Crystal record: Au2InSn (Pm)

The starting structure is a calculated one from the Alexandria database (agm003613731).

The geometry is from PBEsol (our DFT code, 420 eV cutoff) under symmetry constraints. Values from the machine-learned potential MACE-MPA-0 follow a separate relaxation.

Computing times, on virtual CPUs of a shared Intel Xeon server
Method | k-points | One run
PBEsol (our DFT code) | 11×10×8 | 4.3 min on 1 CPU
HLE17 (VASP) | 11×10×8 | not given
r2SCAN (VASP) | 11×10×8 | not given
HSE06 (our DFT code) | 9×8×7 | 3.6 min on 4 CPUs
HSEsol (our DFT code) | 9×8×7 | 2.6 min on 4 CPUs
MACE-MPA-0 | n/a | under 1 s on 1 CPU
One run is the wall time to compute the 4-atom cell from scratch, at fixed geometry with those k-points, plus any analysis of its bands, orbitals and charges, which differs between methods.

The plasma energy is the unscreened one, from the bands' slopes on the Fermi surface, which was sampled on a fine grid of its own, and not on the k-mesh. It is not the plasmon's energy, which is shifted by transitions between bands. Among metals that have been measured, Drude fits to optical data mostly come within 10% of such values for simple and noble metals. They are up to about 40% lower for transition metals and their compounds, and lower still for strongly correlated ones. The mean over directions is a root mean square. Spin-orbit coupling can matter with Au: in tests on metals with 5d elements, it lowered the plasma energy by 5% typically and 17% at most. The product ρλ of resistivity and mean free path follows from the Fermi surface alone, which was sampled on a fine grid of its own, and not on the k-mesh. It assumes one mean free path λ for all electrons, and gives neither ρ nor λ by itself. The smaller it is, the less resistivity a thin film's or wire's surfaces add. As a guide to real films it is rough: among metals that have been measured, fits to resistivity against thickness match it for some, and are larger for most, at times tenfold. The mean over directions is a harmonic one. Spin-orbit coupling can matter with Au: in tests on W and Pt, it raised ρλ by 10 to 25%.

The crystal is monoclinic (Pm). Its primitive cell in POSCAR format:
Au2InSn
1.0
3.7958 0 -0.0852
0 4.1763 0
-1.9431 0 5.329
In Sn Au
1 1 2
Direct
0.7391 0 0.4734
0.4684 0.5 0.8968
0.0355 0 0.0031
0.1752 0.5 0.3702

At 0 K, PBEsol finds an imaginary vibration in a supercell of 96 atoms, which may only come from too few k-points.

Property | Method and value
Formation energy (eV/atom) | PBEsol gives −0.211, MACE-MPA-0 gives −0.193
Volume per atom (Å³) | PBEsol gives 20.95, MACE-MPA-0 gives 22.26
Drude plasma energy (mean over directions), in eV | PBEsol gives 7.40
Resistivity times mean free path, ρλ (mean over directions), in 10⁻¹⁶ Ω m² | PBEsol gives 10.7

It has no band gap in PBEsol. It has none in HSE06 or HSEsol either. r2SCAN in our DFT code has no result, as it relaxes the parent to another structure.